Relaxed structures: HfTi2SiO8

In HfTi2SiO8, every Ti atom was replaced by Ge, Zr or Sn. Each began in the structure of HfTi2SiO8, and the atoms and the lattice relaxed within its symmetry.

HfTi2SiO8 (C2/m), unstable to distortion according to a learned potential, relaxed in r2SCAN (VASP):
{"group": "C2/m", "cell": {"a": 8.96, "b": 5.958, "c": 4.576, "beta": 91.04}, "sites": [["Hf", "2a", 0, 0, 0], ["O", "4i", 0.1449, 0, 0.6628], ["O", "4i", 0.152, 0.5, 0.7177], ["O", "8j", 0.0968, 0.2822, 0.1884], ["Si", "2b", 0, 0.5, 0], ["Ti", "4f", 0.25, 0.25, 0.5]]}

HfTi2SiO8 (C2/m), unstable to distortion according to a learned potential, relaxed in PBEsol (GPAW):
{"group": "C2/m", "cell": {"a": 8.966, "b": 5.964, "c": 4.587, "beta": 91.02}, "sites": [["Hf", "2a", 0, 0, 0], ["O", "4i", 0.1447, 0, 0.6606], ["O", "4i", 0.1518, 0.5, 0.7158], ["O", "8j", 0.098, 0.2822, 0.1887], ["Si", "2b", 0, 0.5, 0], ["Ti", "4f", 0.25, 0.25, 0.5]]}

HfGe2SiO8 (C2/m), relaxed in PBEsol (GPAW):
{"group": "C2/m", "cell": {"a": 8.814, "b": 5.93, "c": 4.496, "beta": 91.64}, "sites": [["Ge", "4f", 0.25, 0.25, 0.5], ["Hf", "2a", 0, 0, 0], ["O", "4i", 0.1476, 0, 0.6541], ["O", "4i", 0.1586, 0.5, 0.7227], ["O", "8j", 0.0967, 0.2808, 0.1963], ["Si", "2b", 0, 0.5, 0]]}

HfGe2SiO8 (C2/m), held on the lattice of HfTi2SiO8, relaxed in r2SCAN (VASP):
{"group": "C2/m", "cell": {"a": 8.96, "b": 5.958, "c": 4.576, "beta": 91.04}, "sites": [["Ge", "4f", 0.25, 0.25, 0.5], ["Hf", "2a", 0, 0, 0], ["O", "4i", 0.1496, 0, 0.657], ["O", "4i", 0.1573, 0.5, 0.7166], ["O", "8j", 0.0964, 0.2796, 0.1928], ["Si", "2b", 0, 0.5, 0]]}

HfGe2SiO8 (C2/m), held on the lattice of HfTi2SiO8, relaxed in PBEsol (GPAW):
{"group": "C2/m", "cell": {"a": 8.967, "b": 5.965, "c": 4.587, "beta": 91.02}, "sites": [["Ge", "4f", 0.25, 0.25, 0.5], ["Hf", "2a", 0, 0, 0], ["O", "4i", 0.1485, 0, 0.6555], ["O", "4i", 0.1579, 0.5, 0.7174], ["O", "8j", 0.0968, 0.2797, 0.1931], ["Si", "2b", 0, 0.5, 0]]}
